Computed properties of Sn3SeTe5 (P3m1)

Sn3SeTe5 was built from Zr3SeTe5 (P3m1; itself made from ZrTe2 by substitution) by replacing Zr by Sn.

VASP relaxed the cell in rev-vdW-DF2, with PBE PAW potentials (Se, Sn_d, Te), a 450 eV cutoff, Gaussian smearing of 0.1 eV. That geometry also served for the hybrid HSE06+D3(BJ) (VASP).

Computing times, on virtual CPUs of a shared AMD EPYC server
Method | k-points | One run
rev-vdW-DF2 (VASP) | 9×9×2 | 2.6 min on 6 CPUs
mBEEF (VASP) | 9×9×2 | 4.2 min on 2 CPUs
HSE06+D3(BJ) (VASP) | 8×8×2 | 13 min on 16 CPUs
One run is the wall time to compute the 9-atom cell from scratch, at fixed geometry with those k-points, plus any analysis of its bands, orbitals and charges, which differs between methods. HSE06+D3(BJ) (VASP) takes its exact exchange from every second k-point along each axis.

The cell's proportions changed by 28% as it relaxed. HSE06+D3(BJ) tends to make a metal's bands too wide and its moments too large, so a GGA is often nearer to measurement. The density of states is a broadened average over interpolated bands, and can be 20% or more from the value at the Fermi level itself.

The crystal is trigonal (P3m1). Its primitive cell in extended XYZ format, in Å:
9
Lattice="4.2971 0 0 -2.1485 3.7214 0 0 0 16.9691" pbc="T T T"
Se 0 0 15.244
Sn 0 2.481 16.783
Sn 0 2.481 5.642
Sn 0 2.481 11.448
Te 0 0 3.878
Te 2.149 1.24 1.584
Te 0 0 9.643
Te 2.149 1.24 7.45
Te 2.149 1.24 13.174

Formation energy (eV/atom): rev-vdW-DF2 gives −0.150
Volume per atom (Å³): rev-vdW-DF2 gives 30.15
Density of states at E_F (states/eV per atom): rev-vdW-DF2 gives 0.60, HSE06+D3(BJ) gives 0.44

It has no band gap in rev-vdW-DF2, and the states at the Fermi level are mainly Te p. It has none in HSE06+D3(BJ) either. r2SCAN+D3(BJ) in the program VASP has no result, as it relaxes the crystal to another structure.